Crystal record: FeNbS4 (P-6m2)

The starting structure is that of MoS2 (P6_3/mmc), with Mo replaced by equal parts of Fe and Nb in one ordered arrangement.

How was it computed?
The geometry is from rVV10 (VASP, 500 eV cutoff) under symmetry constraints. Single-point runs followed with the hybrid HSE06 (our DFT code) and SCAN (GPAW).

Computing times, on virtual CPUs of a shared Intel Xeon (Granite Rapids) server
Method | k-points | One run
rVV10 (VASP) | 12×12×3 | not given
SCAN (GPAW) | 12×12×3 | 4.2 min on 6 CPUs
HSE06 (our DFT code) | 7×7×2 | not given
One run is the wall time to compute the 6-atom cell from scratch, at fixed geometry with those k-points, plus any analysis of its bands, orbitals and charges, which differs between methods.

The density of states is a broadened average over interpolated bands, and can be 20% or more from the value at the Fermi level itself. The formation energy's elemental references include the S8 molecule. Bulk FeNbS4 was computed with parallel spins. At its relaxed geometry under PBE+D3(BJ), the lower of two antiparallel starts ends within 15 meV per magnetic atom, so the true order is left open. The geometry comes from the rVV10 functional, which tends to make lattice constants too large, by up to about 3%.

Where are the atoms?
Hexagonal, P-6m2 (No. 187), with a = 3.303 Å, c = 11.700 Å
S 2i (2/3, 1/3, 0.3635), 2h (1/3, 2/3, 0.1135)
Fe 1e (2/3, 1/3, 0)
Nb 1d (1/3, 2/3, 1/2)

What is known of its stability?
At 0 K, rVV10 in our DFT code finds no imaginary vibration at the zone centre.

What does the calculation predict?
Property | Method and value
Formation energy (eV/atom) | rVV10 gives −0.747
Spin moment per atom (μB) | rVV10 gives 0.28, HSE06 gives 0.48, SCAN gives 0.45
Volume per atom (Å³) | rVV10 gives 18.43
Density of states at E_F (states/eV per atom) | rVV10 gives 0.71, SCAN gives 0.42

It has no band gap in rVV10, and the states at the Fermi level are mainly Fe d, Nb d and S p. Local-orbital LDA in the program SIESTA disagrees on the volume per atom, giving 16.50 Å³.